Relaxed structures: KNbO3

One point defect at a time was put into KNbO3: O vacancy (6-fold site); Nb vacancy. The perfect cell has 30 atoms. Its lattice was held, and the atoms relaxed.

KNbO3 (Pm), relaxed in PBE:
{"group": "Pm", "cell": {"a": 3.992, "b": 3.992, "c": 4.224, "beta": 90.0}, "sites": [["K", "1b", 0.5004, 0.5, 0.5068], ["Nb", "1a", 0.001, 0, 0.0245], ["O", "1a", 0.4995, 0, 0.9724], ["O", "1a", 0.9998, 0, 0.4585], ["O", "1b", 0.9992, 0.5, 0.9726]]}

A neutral O vacancy (6-fold site) in KNbO3 (Pm), 30-atom cell, spin-polarized, relaxed in PBE:
29
Lattice="-3.9924 3.9924 4.224 -3.9924 -3.9924 -4.224 0 -3.9924 8.448" pbc="T T T"
O -3.992 -2.056 -0.05
Nb -3.992 0.005 0.015
Nb -3.992 -3.996 0.31
O -3.992 -4.033 2.145
K -5.997 -1.978 2.085
K -1.988 -1.978 2.085
O -3.992 0 2.06
Nb -3.992 -0.004 4.11
O -5.989 -3.992 4.173
O -1.996 -3.992 4.173
O -3.992 -2.004 4.193
O -6.017 0.01 4.162
O -1.968 0.01 4.162
O -3.992 2.055 4.172
O -3.992 -6.06 4.29
Nb -3.992 -3.988 4.38
O -3.992 0.001 6.242
O -3.992 -3.993 6.327
K -5.945 -1.996 6.285
K -2.04 -1.996 6.285
Nb -3.992 -0.004 8.19
O -3.992 2.068 8.279
O -6.017 -4.002 8.408
O -1.968 -4.002 8.408
O -3.992 -1.989 8.377
O -3.992 0.041 10.425
K -5.997 -2.014 10.486
K -1.988 -2.014 10.486
Nb -3.992 0.004 12.26

A neutral Nb vacancy in KNbO3 (Pm), 30-atom cell, spin-polarized, relaxed in PBE:
29
Lattice="-3.9924 3.9924 4.224 -3.9924 -3.9924 -4.224 0 -3.9924 8.448" pbc="T T T"
O -3.937 -3.879 -1.861
Nb -3.992 -3.897 -0.089
O -4.23 -1.91 0.051
Nb -3.836 0.059 0.145
K -1.86 -1.834 2.029
O -4.072 0.086 2.03
K -6.055 -1.863 2.073
O -4.029 -4.176 2.2
O -5.935 -4.258 4.007
O -2.049 -4.006 4.057
O -4.131 -1.995 4.101
O -3.634 -6.641 4.192
Nb -4 -3.792 4.201
O -1.995 -0.15 4.241
O -3.853 1.936 4.188
O -6.024 0.103 4.348
Nb -3.944 0.168 4.319
O -4.034 -4.113 6.089
K -6.009 -1.975 6.175
O -3.953 -0.039 6.207
K -5.972 -5.953 6.344
K -1.925 -2.12 6.305
K -1.828 -5.788 6.514
O -4.267 -2.112 8.209
O -3.932 1.932 8.313
O -6.789 -3.539 8.441
Nb -4.006 0.023 8.356
O -2.084 -3.899 8.456
O -3.869 -0.097 10.145
